Computed properties of Mn4N3 (I4/mmm)

The starting structure is a calculated one from the Alexandria database (agm002163577).

How was it computed?
The geometry is from PBEsol (VASP, 520 eV cutoff) under symmetry constraints. Single-point runs followed with r2SCAN (VASP). Values from the machine-learned potential SevenNet-l3i5 follow a separate relaxation.

Computing times, on virtual CPUs of a shared Intel Xeon server
Method | k-points | One run
PBEsol (VASP) | 14×14×14 | not given
r2SCAN (VASP) | 14×14×14 | not given
RPA@PBEsol (VASP) | n/a | not given
SevenNet-l3i5 | n/a | 1.3 s on 1 CPU
PBEsol+DMFT (w2dynamics) | 16×16×16 | 13 min on 8 CPUs
One run is the wall time to compute the 7-atom cell from scratch, at fixed geometry with those k-points, plus any analysis of its bands, orbitals and charges, which differs between methods. The RPA's time for a cell covers about twenty starts of its program, on the primitive cell and several k-meshes, which count as one run. DMFT's k-points and times are for primitive cells, which can have fewer atoms, and one run covers its bands and all the iterations of its loop.

The formation energy's elemental references include antiferromagnetic fcc Mn. The density of states is a broadened average over interpolated bands, and can be 20% or more from the value at the Fermi level itself. The spins were started parallel, and another order may lie lower.

Where are the atoms?
The crystal is tetragonal (I4/mmm). Its primitive cell in POSCAR format:
Mn4N3
1.0
-1.9807 1.9807 3.9092
1.9807 -1.9807 3.9092
1.9807 1.9807 -3.9092
N Mn
3 4
Direct
0 0 0
0.75 0.25 0.5
0.25 0.75 0.5
0.5 0 0.5
0 0.5 0.5
0.253 0.253 0
0.747 0.747 0

What is known of its stability?
At 0 K, SevenNet-l3i5 finds it unstable, with imaginary vibration in a supercell of 56 atoms (down to 52i cm⁻¹). The RPA's numerical error is about 5 meV per atom in a crystal with a clear gap and 15 in one without (40 in a magnetic metal), or at times three times that, so it doesn't resolve smaller differences. Its formation energies count from magnetic elements whose own energies can be 0.1 to 0.2 eV per atom off. In RPA@PBEsol (VASP), at the PBEsol geometry and so with some strain energy, this crystal's formation energy from the elements is −0.214 eV/atom.

What does the calculation predict?
Property | PBEsol | SevenNet-l3i5 | r2SCAN
Formation energy (eV/atom) | −0.378 | −0.311 | n/a
Spin moment per atom (μB) | 1.23 | n/a | 1.66
Volume per atom (Å³) | 8.76 | 9.55 | n/a
Bulk modulus (GPa) | n/a | 145 | n/a
Density of states at E_F (states/eV per atom) | 0.79 | n/a | 0.51

It has no band gap in PBEsol, and the states at the Fermi level are mainly Mn d. In GPAW, PBEsol gives a formation energy of −0.270 eV/atom. Dynamical mean-field theory (PBEsol+DMFT in w2dynamics; U = 6.8 eV and J = 0.76 eV on Mn d; a static U of 6 eV on N p) describes the paramagnet at 600 K. Such results depend on U and J, and some true Mott insulators stay metals. The paramagnet is a bad metal, in which d electrons of Mn scatter too strongly to form quasiparticles, so it has no mass enhancement. It has unscreened d moments of up to 2.9 μB. These are doubtful, since the loop parted the Mn sites' d counts by 0.4 electrons, which may be an artefact of its fixed density.